Relaxed structures: La2AgCu3Al4

One point defect at a time was put into La2AgCu3Al4: La-on-Al antisite (site 1 of 3); Cu-on-Al antisite (site 3 of 3). The perfect cell has 30 atoms. Its lattice was held, and the atoms relaxed.

La2AgCu3Al4 (P-4m2), relaxed in r2SCAN+SOC:
{"group": "P-4m2", "cell": {"a": 4.315, "c": 10.371}, "sites": [["Ag", "1b", 0.5, 0.5, 0], ["Al", "1c", 0.5, 0.5, 0.5], ["Al", "1d", 0, 0, 0.5], ["Al", "2g", 0, 0.5, 0.134], ["Cu", "1a", 0, 0, 0], ["Cu", "2g", 0, 0.5, 0.374], ["La", "2g", 0, 0.5, 0.7474]]}

A neutral La-on-Al antisite (site 1 of 3) in La2AgCu3Al4 (P-4m2), 30-atom cell, relaxed in r2SCAN:
{"group": "C222", "cell": {"a": 6.104, "b": 18.311, "c": 10.371}, "sites": [["Ag", "2a", 0, 0, 0], ["Ag", "4g", 0, 0.3349, 0], ["Al", "2c", 0, 0.5, 0.5], ["Al", "4h", 0, 0.1729, 0.5], ["Al", "4h", 0, 0.3284, 0.5], ["Al", "4k", 0.25, 0.25, 0.8719], ["Al", "8l", 0.2458, 0.0826, 0.1311], ["Cu", "2b", 0, 0.5, 0], ["Cu", "4g", 0, 0.1659, 0], ["Cu", "4k", 0.25, 0.25, 0.6325], ["Cu", "8l", 0.2296, 0.4064, 0.3644], ["La", "2d", 0, 0, 0.5], ["La", "4k", 0.25, 0.25, 0.2489], ["La", "8l", 0.2408, 0.4148, 0.7535]]}

A neutral La-on-Al antisite (site 1 of 3) in La2AgCu3Al4 (P-4m2), 30-atom cell, relaxed in PBEsol:
{"group": "C222", "cell": {"a": 6.058, "b": 18.175, "c": 10.246}, "sites": [["Ag", "2a", 0, 0, 0], ["Ag", "4g", 0, 0.3357, 0], ["Al", "2c", 0, 0.5, 0.5], ["Al", "4h", 0, 0.1723, 0.5], ["Al", "4h", 0, 0.3278, 0.5], ["Al", "4k", 0.25, 0.25, 0.8718], ["Al", "8l", 0.2457, 0.0823, 0.1326], ["Cu", "2b", 0, 0.5, 0], ["Cu", "4g", 0, 0.1653, 0], ["Cu", "4k", 0.25, 0.25, 0.6332], ["Cu", "8l", 0.23, 0.4066, 0.3657], ["La", "2d", 0, 0, 0.5], ["La", "4k", 0.25, 0.25, 0.2479], ["La", "8l", 0.2417, 0.4149, 0.7524]]}

A neutral La-on-Al antisite (site 1 of 3) in La2AgCu3Al4 (P-4m2), 30-atom cell, relaxed in r2SCAN+SOC:
{"group": "C222", "cell": {"a": 6.102, "b": 18.305, "c": 10.371}, "sites": [["Ag", "2a", 0, 0, 0], ["Ag", "4g", 0, 0.3347, 0], ["Al", "2c", 0, 0.5, 0.5], ["Al", "4h", 0, 0.1728, 0.5], ["Al", "4h", 0, 0.3285, 0.5], ["Al", "4k", 0.25, 0.25, 0.8717], ["Al", "8l", 0.2458, 0.0827, 0.1309], ["Cu", "2b", 0, 0.5, 0], ["Cu", "4g", 0, 0.1661, 0], ["Cu", "4k", 0.25, 0.25, 0.6323], ["Cu", "8l", 0.2296, 0.4065, 0.3643], ["La", "2d", 0, 0, 0.5], ["La", "4k", 0.25, 0.25, 0.2491], ["La", "8l", 0.2408, 0.4148, 0.7537]]}

A neutral Cu-on-Al antisite (site 3 of 3) in La2AgCu3Al4 (P-4m2), 30-atom cell, relaxed in r2SCAN:
30
Lattice="-4.3158 -4.3158 0 -8.6317 4.3158 0 0 0 -10.3709" pbc="T T T"
Cu -8.634 0.027 -10.355
Cu -4.316 0 -10.354
Ag -10.72 2.154 -10.37
Ag -6.544 2.162 -10.37
Cu -8.63 4.289 -10.355
Al -10.79 0 -8.966
Al -6.457 -0.009 -8.979
Al -2.175 0.009 -8.979
La -4.321 -2.15 -7.764
La -4.311 2.15 -7.764
La -8.632 2.158 -7.71
Cu -10.79 0 -6.506
Cu -6.469 -0.006 -6.493
Cu -2.163 0.006 -6.493
Al -4.307 -4.279 -5.202
Al -6.474 -2.158 -5.167
Al -2.193 -2.164 -5.203
Al -8.64 -0.037 -5.202
Al -4.316 0 -5.166
Al -6.439 2.164 -5.203
Cu -8.632 2.158 -3.959
Cu -4.315 -2.154 -3.846
Cu -4.317 2.154 -3.846
La -10.79 0 -2.6
La -6.533 0.04 -2.61
La -2.099 -0.04 -2.61
Cu -8.632 2.158 -1.513
Al -4.313 -2.128 -1.362
Al -4.319 2.128 -1.362
Ag -6.474 -2.158 0.001

A neutral Cu-on-Al antisite (site 3 of 3) in La2AgCu3Al4 (P-4m2), 30-atom cell, relaxed in PBEsol:
30
Lattice="-4.284 -4.284 0 -8.568 4.284 0 0 0 -10.2464" pbc="T T T"
Ag -6.426 -2.142 -10.244
Cu -4.284 0 -10.223
Cu -8.574 0.056 -10.241
Cu -8.562 4.228 -10.241
Al -6.415 -0.001 -8.863
Al -2.153 0.001 -8.863
Al -10.71 0 -8.839
La -4.29 -2.134 -7.687
La -4.278 2.134 -7.687
La -8.568 2.142 -7.608
Cu -10.71 0 -6.417
Cu -6.417 -0.011 -6.418
Cu -2.151 0.011 -6.418
Al -4.282 -4.24 -5.144
Al -6.426 -2.142 -5.102
Al -2.185 -2.141 -5.144
Al -8.57 -0.044 -5.144
Al -4.284 0 -5.1
Al -6.383 2.141 -5.144
Cu -8.568 2.142 -3.93
Cu -4.286 -2.136 -3.79
Cu -4.282 2.136 -3.79
La -10.71 0 -2.568
La -6.491 0.044 -2.563
La -2.077 -0.044 -2.563
Cu -8.568 2.142 -1.529
Al -4.272 -2.116 -1.34
Al -4.296 2.116 -1.34
Ag -10.619 2.129 -0.001
Ag -6.517 2.155 -0.001

A neutral Cu-on-Al antisite (site 3 of 3) in La2AgCu3Al4 (P-4m2), 30-atom cell, relaxed in r2SCAN+SOC:
30
Lattice="-4.3145 -4.3145 0 -8.6291 4.3145 0 0 0 -10.371" pbc="T T T"
Cu -8.631 0.026 -10.355
Cu -4.315 0 -10.354
Cu -8.627 4.288 -10.355
Al -10.786 0 -8.966
Al -6.454 -0.009 -8.979
Al -2.175 0.009 -8.979
La -4.319 -2.15 -7.764
La -4.31 2.15 -7.764
La -8.629 2.157 -7.713
Cu -10.786 0 -6.506
Cu -6.467 -0.005 -6.493
Cu -2.162 0.005 -6.493
Al -4.305 -4.279 -5.202
Al -6.472 -2.157 -5.167
Al -2.192 -2.164 -5.203
Al -8.638 -0.036 -5.202
Al -4.315 0 -5.166
Al -6.437 2.164 -5.203
Cu -8.629 2.157 -3.957
Cu -4.313 -2.154 -3.846
Cu -4.316 2.154 -3.846
La -10.786 0 -2.599
La -6.531 0.041 -2.609
La -2.098 -0.041 -2.609
Cu -8.629 2.157 -1.511
Al -4.312 -2.127 -1.363
Al -4.317 2.127 -1.363
Ag -6.472 -2.157 0.001
Ag -10.718 2.153 0.001
Ag -6.54 2.162 0.001
